Relaxed structures: AgCu2PS4

In AgCu2PS4, a fraction x of the P atoms was replaced by As. Every composition used one cell of 16 atoms with 2 of these sites, and the atoms and the lattice relaxed.

AgCu2PS4 (Pmn21), relaxed in LDA (SIESTA):
{"group": "Pmn2_1", "cell": {"a": 7.473, "b": 6.197, "c": 6.088}, "sites": [["Ag", "2a", 0, 0.8531, 0.0011], ["Cu", "4b", 0.2471, 0.681, 0.5053], ["P", "2a", 0, 0.1846, 0.4961], ["S", "2a", 0, 0.2176, 0.837], ["S", "2a", 0, 0.8603, 0.4028], ["S", "4b", 0.2269, 0.3397, 0.372]]}

Ag2Cu4AsPS8 (Pm), relaxed in LDA (SIESTA):
{"group": "Pm", "cell": {"a": 6.137, "b": 7.537, "c": 6.284, "beta": 90.03}, "sites": [["Ag", "1a", 0.9994, 0, 0.1545], ["Ag", "1b", 0.4966, 0.5, 0.8557], ["As", "1a", 0.5023, 0, 0.8196], ["Cu", "2c", 0.4968, 0.2523, 0.3202], ["Cu", "2c", 0.9953, 0.2563, 0.6737], ["P", "1b", 0.0062, 0.5, 0.1813], ["S", "1a", 0.1361, 0, 0.7852], ["S", "1a", 0.6006, 0, 0.1655], ["S", "1b", 0.0985, 0.5, 0.8601], ["S", "1b", 0.6664, 0.5, 0.2112], ["S", "2c", 0.1307, 0.2757, 0.337], ["S", "2c", 0.6327, 0.2424, 0.6526]]}
